Relaxed structures: HfZr2

Films of HfZr2 with (001) faces were cut to different thicknesses. Each has the bulk's composition, and bare surfaces. Indices refer to the conventional cell of the ordered crystal (Cmcm). On the hexagonal axes of the simpler crystal in which Zr and Hf aren't told apart, (001) is of the type {0001}. The in-plane lattice was held at the bulk's, and all atoms relaxed.

HfZr2 (Cmcm), relaxed in r2SCAN (VASP):
{"group": "Cmcm", "cell": {"a": 3.231, "b": 16.784, "c": 5.105}, "sites": [["Hf", "4c", 0, 0.0551, 0.75], ["Zr", "4c", 0, 0.279, 0.25], ["Zr", "4c", 0, 0.3913, 0.75]]}

HfZr2 (Cmcm), relaxed in PBEsol (VASP):
{"group": "Cmcm", "cell": {"a": 3.182, "b": 16.508, "c": 5.065}, "sites": [["Hf", "4c", 0, 0.0554, 0.75], ["Zr", "4c", 0, 0.2787, 0.25], ["Zr", "4c", 0, 0.391, 0.75]]}

The (001) surface of HfZr2 (Cmcm), 5.1 Å film, relaxed in r2SCAN (VASP):
6
Lattice="8.5454 0.0024 0 -0.6115 3.1722 0 0 0 15.5325" pbc="T T F"
Hf 7.111 3.016 6.51
Zr 4.619 0.89 6.631
Zr 1.44 1.923 6.723
Zr 6.494 1.252 8.81
Zr 3.315 2.284 8.902
Hf 0.823 0.159 9.023

The (001) surface of HfZr2 (Cmcm), 5.1 Å film, relaxed in PBEsol (VASP):
6
Lattice="8.4058 0 0 -0.6024 3.1248 0 0 0 15.5325" pbc="T T F"
Hf 6.97 2.964 6.529
Zr 4.535 0.874 6.641
Zr 1.423 1.895 6.718
Zr 6.38 1.23 8.814
Zr 3.269 2.251 8.891
Hf 0.834 0.161 9.004

The (001) surface of HfZr2 (Cmcm), 7.6 Å film, relaxed in r2SCAN (VASP):
9
Lattice="8.5454 0.0024 0 -0.6115 3.1722 0 0 0 18.0649" pbc="T T F"
Zr 4.637 0.894 6.559
Zr 1.458 1.926 6.585
Hf 7.025 2.999 6.579
Hf 0.898 0.173 9.032
Zr 6.445 1.243 9.032
Zr 3.323 2.286 9.032
Zr 4.637 0.894 11.506
Zr 1.458 1.926 11.48
Hf 7.025 2.999 11.486

The (001) surface of HfZr2 (Cmcm), 7.6 Å film, relaxed in PBEsol (VASP):
9
Lattice="8.4058 0 0 -0.6024 3.1248 0 0 0 18.0649" pbc="T T F"
Zr 4.539 0.875 6.579
Zr 1.447 1.899 6.596
Hf 6.904 2.951 6.598
Hf 0.901 0.174 9.032
Zr 6.335 1.221 9.032
Zr 3.285 2.254 9.032
Zr 4.539 0.875 11.486
Zr 1.447 1.899 11.469
Hf 6.904 2.951 11.467

The (001) surface of HfZr2 (Cmcm), 10.1 Å film, relaxed in r2SCAN (VASP):
12
Lattice="8.5454 0.0024 0 -0.6115 3.1722 0 0 0 20.5974" pbc="T T F"
Zr 4.664 0.899 6.544
Zr 1.44 1.923 6.599
Hf 7.041 3.002 6.568
Zr 3.346 2.29 8.919
Hf 0.902 0.174 8.989
Zr 6.463 1.246 8.963
Zr 1.471 1.929 11.635
Hf 7.032 3.001 11.609
Zr 4.588 0.884 11.679
Hf 0.893 0.172 14.029
Zr 6.494 1.252 13.998
Zr 3.269 2.275 14.054

The (001) surface of HfZr2 (Cmcm), 10.1 Å film, relaxed in PBEsol (VASP):
12
Lattice="8.4058 0 0 -0.6024 3.1248 0 0 0 20.5974" pbc="T T F"
Zr 4.561 0.879 6.588
Zr 1.431 1.896 6.623
Hf 6.915 2.954 6.597
Zr 3.303 2.257 8.949
Hf 0.904 0.174 9.005
Zr 6.373 1.229 8.979
Zr 4.501 0.868 11.649
Zr 1.431 1.896 11.618
Hf 6.899 2.951 11.593
Hf 0.888 0.171 14.001
Zr 6.372 1.228 13.974
Zr 3.243 2.246 14.009

The (001) surface of HfZr2 (Cmcm), 12.7 Å film, relaxed in r2SCAN (VASP):
15
Lattice="8.5454 0.0024 0 -0.6115 3.1722 0 0 0 23.1298" pbc="T T F"
Zr 4.658 0.898 6.53
Zr 1.436 1.922 6.582
Hf 7.027 3 6.581
Zr 3.332 2.287 8.905
Hf 0.903 0.174 8.985
Zr 6.441 1.242 8.983
Zr 4.572 0.881 11.565
Zr 1.506 1.935 11.565
Hf 7.037 3.002 11.565
Hf 0.903 0.174 14.145
Zr 6.441 1.242 14.147
Zr 3.332 2.287 14.225
Zr 1.436 1.922 16.547
Hf 7.027 3 16.549
Zr 4.658 0.898 16.6

The (001) surface of HfZr2 (Cmcm), 12.7 Å film, relaxed in PBEsol (VASP):
15
Lattice="8.4058 0 0 -0.6024 3.1248 0 0 0 23.1298" pbc="T T F"
Zr 4.555 0.878 6.58
Zr 1.435 1.897 6.616
Hf 6.906 2.952 6.615
Zr 3.284 2.253 8.939
Hf 0.894 0.172 8.999
Zr 6.336 1.222 8.998
Zr 4.497 0.867 11.565
Zr 1.479 1.906 11.565
Hf 6.916 2.954 11.565
Hf 0.894 0.172 14.131
Zr 6.336 1.222 14.132
Zr 3.284 2.253 14.191
Zr 4.555 0.878 16.55
Zr 1.435 1.897 16.514
Hf 6.906 2.952 16.515
